Relaxed structures: TiTa2NbAl12

One point defect at a time was put into TiTa2NbAl12: Al vacancy (site 1 of 6); Nb-on-Al antisite (site 5 of 6). The perfect cell has 32 atoms. Its lattice was held, and the atoms relaxed.

A neutral Al vacancy (site 1 of 6) in TiTa2NbAl12 (Pmmm), 32-atom cell, relaxed in PBE (VASP):
{"group": "Cmmm", "cell": {"a": 7.699, "b": 17.219, "c": 7.703}, "sites": [["Al", "2a", 0, 0, 0], ["Al", "2b", 0, 0.5, 0], ["Al", "2c", 0, 0.5, 0.5], ["Al", "8m", 0.25, 0.25, 0.2532], ["Al", "8n", 0, 0.1219, 0.253], ["Al", "8n", 0, 0.3753, 0.2511], ["Al", "8p", 0.2492, 0.1246, 0], ["Al", "8q", 0.246, 0.1221, 0.5], ["Nb", "4i", 0, 0.2496, 0], ["Ta", "8o", 0.2475, 0.5, 0.2484], ["Ti", "4j", 0, 0.2491, 0.5]]}

A neutral Nb-on-Al antisite (site 5 of 6) in TiTa2NbAl12 (Pmmm), 32-atom cell, relaxed in PBE (VASP):
{"group": "Cmmm", "cell": {"a": 7.699, "b": 17.219, "c": 7.703}, "sites": [["Al", "2b", 0, 0.5, 0], ["Al", "2c", 0, 0.5, 0.5], ["Al", "2d", 0, 0, 0.5], ["Al", "8m", 0.25, 0.25, 0.2532], ["Al", "8n", 0, 0.1238, 0.2529], ["Al", "8n", 0, 0.374, 0.2516], ["Al", "8p", 0.2466, 0.376, 0], ["Al", "8q", 0.2482, 0.3737, 0.5], ["Nb", "2a", 0, 0, 0], ["Nb", "4i", 0, 0.2493, 0], ["Ta", "8o", 0.2437, 0.5, 0.2551], ["Ti", "4j", 0, 0.2478, 0.5]]}
